Relaxed structures: TiAl2

In TiAl2, one Al atom in 16 (next to 6 Al and 6 Ti) was replaced by Si, Fe or Zn. All runs used one cell of 24 atoms, in which the atoms and the lattice relaxed.

TiAl2 (I41/amd), relaxed in LDA (VASP):
{"group": "I4_1/amd", "origin": 2, "cell": {"a": 3.901, "c": 23.926}, "sites": [["Al", "8e", 0, 0.25, 0.125], ["Al", "8e", 0, 0.25, 0.7885], ["Ti", "8e", 0, 0.25, 0.297]]}

Si substituting for Al (next to 6 Al and 6 Ti) in TiAl2 (I41/amd), 1 in 16, relaxed in LDA (VASP):
24
Lattice="-3.8812 3.8865 0 -3.8813 -3.8866 0 1.9406 1.9433 11.9565" pbc="T T T"
Al -5.822 -0.006 0.006
Al -1.941 0.006 0.006
Ti -3.881 0 1.853
Ti 0 0 1.852
Al -1.941 -1.943 2.07
Al -1.941 1.943 2.069
Al -5.822 0 3.91
Al -1.941 0 3.91
Ti -3.882 -1.943 4.117
Ti -3.88 1.943 4.117
Al -1.941 -1.943 5.982
Al -3.881 0 5.993
Al 0 0 5.976
Al -1.941 1.943 5.984
Ti 0.001 1.917 7.858
Ti -3.882 1.969 7.858
Al -1.954 0 8.052
Al -1.927 3.886 8.052
Si 0 0 9.814
Al -3.881 0 9.893
Ti -1.941 -1.943 10.102
Ti -1.941 1.943 10.102
Al -1.93 0 11.952
Al -1.951 3.887 11.952

Fe substituting for Al (next to 6 Al and 6 Ti) in TiAl2 (I41/amd), 1 in 16, relaxed in LDA (VASP):
24
Lattice="-3.8578 3.879 0 -3.8587 -3.8799 0 1.9293 1.94 11.9383" pbc="T T T"
Ti -3.858 0 1.854
Ti 0 0 1.85
Al -1.929 1.94 2.023
Al -1.929 -1.94 2.053
Al -5.791 -0.005 3.903
Al -1.926 0.004 3.903
Ti -3.857 -1.934 4.115
Ti -3.859 1.933 4.115
Al -1.929 -1.94 6.001
Al -3.858 0 6.009
Al 0 0 5.979
Al -1.929 1.94 5.996
Ti -3.857 1.923 7.873
Ti -0.001 1.956 7.873
Al -1.84 -0.001 8.127
Al -2.017 3.88 8.127
Al -3.858 0 9.875
Ti -1.929 -1.94 10.017
Fe 0 0 10.001
Ti -1.929 1.94 10.018
Al -1.869 0 11.86
Al 0 1.883 11.85
Al -3.858 1.996 11.85
Al -1.989 3.879 11.86

Zn substituting for Al (next to 6 Al and 6 Ti) in TiAl2 (I41/amd), 1 in 16, relaxed in LDA (VASP):
24
Lattice="-3.8978 3.8999 0 -3.8977 -3.8997 0 1.9488 1.9498 11.9174" pbc="T T T"
Ti -3.898 0 1.849
Ti 0 0 1.85
Al -1.949 1.95 2.046
Al -1.949 -1.95 2.056
Al -5.847 -0.002 3.897
Al -1.948 0.002 3.897
Ti -3.898 -1.949 4.1
Ti -3.898 1.949 4.1
Al -1.949 -1.95 5.97
Al -3.898 0 5.968
Al 0 0 5.972
Al -1.949 1.95 5.97
Ti -3.898 1.937 7.837
Ti 0 1.963 7.837
Al -1.922 0 8.049
Al -1.976 3.9 8.049
Al -3.898 0 9.867
Zn 0 0 9.875
Ti -1.949 -1.95 10.043
Ti -1.949 1.95 10.043
Al -1.946 0 11.896
Al 0 1.931 11.889
Al -3.898 1.969 11.889
Al -1.952 3.9 11.896
